Relaxed structures: Hf3ZrC2N2

Superlattices of Hf3ZrC2N2 and Hf3ZrSi2N2 were built with (010) interfaces. Each has n planes of C and then n of Si, and n was varied. Indices refer to the conventional cell of the ordered crystal (Pm). On the hexagonal axes of the simpler crystal in which Zr and Hf aren't told apart, (010) is of the type {11-20}. Each stands free: its atoms and lattice relaxed, so the two kinds of layer share one in-plane lattice. The two pure crystals are given unstrained, in the same structure.

Hf3ZrC2N2 (Pm), relaxed in PBE (CP2K):
{"group": "Pm", "cell": {"a": 5.621, "b": 3.246, "c": 5.63, "beta": 109.42}, "sites": [["C", "1a", 0.7511, 0, 0.2478], ["C", "1b", 0.2467, 0.5, 0.2458], ["Hf", "1a", 0.0014, 0, 0.0043], ["Hf", "1b", 0.5015, 0.5, 0.0047], ["Hf", "1b", 0.9981, 0.5, 0.4949], ["N", "1a", 0.2464, 0, 0.7523], ["N", "1b", 0.7559, 0.5, 0.7546], ["Zr", "1a", 0.4988, 0, 0.4957]]}

Hf3ZrSiCN2 (Pm), 1 + 1 superlattice, relaxed in PBE (CP2K):
{"group": "Pm", "cell": {"a": 5.865, "b": 3.34, "c": 5.938, "beta": 109.44}, "sites": [["C", "1a", 0.7532, 0, 0.249], ["Hf", "1a", 0.0233, 0, 0.0308], ["Hf", "1b", 0.0082, 0.5, 0.4874], ["Hf", "1b", 0.4925, 0.5, 0.013], ["N", "1a", 0.2485, 0, 0.7561], ["N", "1b", 0.245, 0.5, 0.2436], ["Si", "1b", 0.7513, 0.5, 0.7508], ["Zr", "1a", 0.478, 0, 0.4692]]}

Hf3ZrSiCN2 (P1), 2 + 2 superlattice, relaxed in PBE (CP2K):
16
Lattice="1.901 -5.3795 0.1255 -5.7341 -0.0062 -0.3817 -0.4448 -0.0009 -7.448" pbc="T T T"
Hf 0.137 -2.489 -6.08
N -1.584 -1.337 -6.134
Hf -3.272 -0.112 -6.081
Si -3.553 -4.015 -5.553
Si 0.119 -4.081 -3.964
Zr -2.053 -2.586 -3.578
Hf -5.475 -0.206 -3.551
N -3.758 -1.332 -3.445
C -2.888 -4.073 -1.988
Hf -4.786 -2.74 -2.025
N -0.963 -1.348 -1.82
Hf -0.982 -5.38 -1.746
N -3.935 -1.301 -0.364
Zr -2.022 -2.703 -0.307
C -0.106 -4.047 -0.069
Hf 1.787 -5.34 -0.033

Hf3ZrSi2N2 (Pm), relaxed in PBE (CP2K):
{"group": "Pm", "cell": {"a": 5.513, "b": 3.301, "c": 6.875, "beta": 105.75}, "sites": [["Hf", "1a", 0.9719, 0, 0.921], ["Hf", "1b", 0.027, 0.5, 0.5781], ["Hf", "1b", 0.4869, 0.5, 0.9587], ["N", "1a", 0.2667, 0, 0.758], ["N", "1b", 0.7359, 0.5, 0.7508], ["Si", "1a", 0.8292, 0, 0.2594], ["Si", "1b", 0.1687, 0.5, 0.2371], ["Zr", "1a", 0.5137, 0, 0.537]]}
